Monoclinic Fe3CoMn3 from first principles

This crystal was derived from Fe3CoNi3 (Cm; itself made from Fe by substitution) by replacing Ni by Mn.

Method
The geometry is from PBEsol (VASP, 500 eV cutoff) under symmetry constraints. Values from the machine-learned potential PET-OMat-S follow a separate relaxation.

Computing times, on virtual CPUs of a shared server
Method | k-points | One run
PBEsol (VASP) | 11×11×6 | 92 s on 4 CPUs
PET-OMat-S | n/a | under 1 s on 1 CPU
One run is the wall time to compute the 7-atom cell from scratch, at fixed geometry with those k-points, plus any analysis of its bands, orbitals and charges, which differs between methods.

The density of states is a broadened average over interpolated bands, and can be 20% or more from the value at the Fermi level itself. The properties listed below are for a state without spin. Of similar compositions that were left so, about one in seven turned out to have a magnetic state that lies lower, so the missing moment may come from the set-up. The formation energy's elemental references include antiferromagnetic fcc Mn.

Properties
Method | Formation energy (eV/atom) | Volume per atom (Å³) | Bulk modulus (GPa) | Density of states at E_F (states/eV per atom)
PBEsol | 0.017 | 10.04 | n/a | 1.53
PET-OMat-S | 0.019 | 11.08 | 99 | n/a

It has no band gap in PBEsol, and the states at the Fermi level are mainly Fe d and Mn d.

Stability
At 0 K, PET-OMat-S finds no imaginary vibration in a supercell of 56 atoms.

Structure
The crystal is monoclinic (Cm). Its primitive cell in POSCAR format:
Fe3CoMn3
1.0
3.832 -1.7167 0.0023
3.832 1.7167 0.0023
-0.7632 0 5.3413
Fe Co Mn
3 1 3
Direct
0.4283 0.4283 0.2865
0.8583 0.8583 0.5682
0.1422 0.1422 0.4316
0.9995 0.9995 0.0004
0.2867 0.2867 0.8588
0.7145 0.7145 0.1432
0.5705 0.5705 0.7113